Relaxed structures: CrNb3S6

In CrNb3S6, the spins of the Cr atoms were started parallel, alternating in sign from one plane of Cr to the next, or absent. Indices refer to the conventional cell of the ordered crystal (P6322). The atoms, the lattice and the sizes of the moments relaxed in each state.

CrNb3S6 (P6322), spins ferromagnetic, relaxed in PBEsol (GPAW):
{"group": "P6_322", "cell": {"a": 5.706, "c": 11.889}, "sites": [["Cr", "2c", "1/3", "2/3", 0.25], ["Nb", "2a", 0, 0, 0], ["Nb", "4f", "1/3", "2/3", 0.5021], ["S", "12i", 0.0002, 0.3321, 0.8679]]}

CrNb3S6 (P6322), spins alternating (0001) planes, relaxed in PBEsol (GPAW):
{"group": "P6_322", "cell": {"a": 5.701, "c": 11.892}, "sites": [["Cr", "2c", "1/3", "2/3", 0.25], ["Nb", "2a", 0, 0, 0], ["Nb", "4f", "1/3", "2/3", 0.5022], ["S", "12i", 0.0002, 0.3324, 0.1323]]}

CrNb3S6 (P6322), no spin, relaxed in PBEsol (GPAW):
{"group": "P6_322", "cell": {"a": 5.684, "c": 11.634}, "sites": [["Cr", "2c", "1/3", "2/3", 0.25], ["Nb", "2a", 0, 0, 0], ["Nb", "4f", "1/3", "2/3", 0.504], ["S", "12i", 0.0054, 0.3367, 0.1353]]}
